Relaxed structures: Cr5Te8

In Cr5Te8, every Cr atom was replaced by Ni or W. Each began in the structure of Cr5Te8, and the atoms and the lattice relaxed within its symmetry.

Cr5Te8 (P-3m1), spin-polarized, relaxed in PBE (GPAW):
{"group": "P-3m1", "cell": {"a": 7.861, "c": 6.147}, "sites": [["Cr", "1a", 0, 0, 0], ["Cr", "1b", 0, 0, 0.5], ["Cr", "3e", 0, 0.5, 0], ["Te", "2d", "1/3", "2/3", 0.7595], ["Te", "6i", 0.1674, 0.3349, 0.2481]]}

Ni5Te8 (P-3m1), held on the lattice of Cr5Te8, relaxed in PBE (GPAW):
{"group": "P-3m1", "cell": {"a": 7.861, "c": 6.149}, "sites": [["Ni", "1a", 0, 0, 0], ["Ni", "1b", 0, 0, 0.5], ["Ni", "3e", 0, 0.5, 0], ["Te", "2d", "1/3", "2/3", 0.8055], ["Te", "6i", 0.1614, 0.3227, 0.2242]]}
